Crystal record: Hf2TiCrN4 (P2/m)

The starting structure is that of TiN (Fm-3m), with 1/2 of the Ti replaced by Hf and 1/4 of the Ti replaced by Cr in one ordered arrangement.

PBE: plane-wave DFT, gave the structure
PET-OMat-S: machine-learned potential, relaxed for itself

Computing times, on virtual CPUs of a shared Intel Xeon (Granite Rapids) server
Method | k-points | One run
PBE | 11×7×4 | 2.4 min on 8 CPUs
PET-OMat-S | n/a | under 1 s on 1 CPU
One run is the wall time to compute the 16-atom cell from scratch, at fixed geometry with those k-points, plus any analysis of its bands, orbitals and charges, which differs between methods.

The density of states is a broadened average over interpolated bands, and can be 20% or more from the value at the Fermi level itself. Bulk Hf2TiCrN4 was computed with one antiparallel order, which can lower its symmetry. At its relaxed geometry under PBE, the parallel order ends about 20 meV per magnetic atom higher, and no other order was tried. The k-mesh alone can make changes of about 3% in the density of states, so its trend here is hardly resolved.

The crystal is monoclinic, P2/m (No. 10), with a = 5.268 Å, b = 3.135 Å, c = 5.424 Å, β = 110.2°. Its sites are N 2m (0.739, 0, 0.247), 2n (0.264, 1/2, 0.256); Ti 1e (1/2, 1/2, 0); Cr 1g (1/2, 0, 1/2); Hf 1a (0, 0, 0), 1f (0, 1/2, 1/2).

Property | Method and value
Formation energy (eV/atom) | PBE gives −1.319, PET-OMat-S gives −1.431
Volume per atom (Å³) | PBE gives 10.51, PET-OMat-S gives 10.51
Bulk modulus (GPa) | PET-OMat-S gives 226
Density of states within 0.4 eV of E_F (states/eV per atom) | PBE gives 0.42

It has no band gap in PBE, and the states at the Fermi level are mainly Ti d and Cr d.

At 0 K, PET-OMat-S finds no imaginary vibration in a supercell of 64 atoms.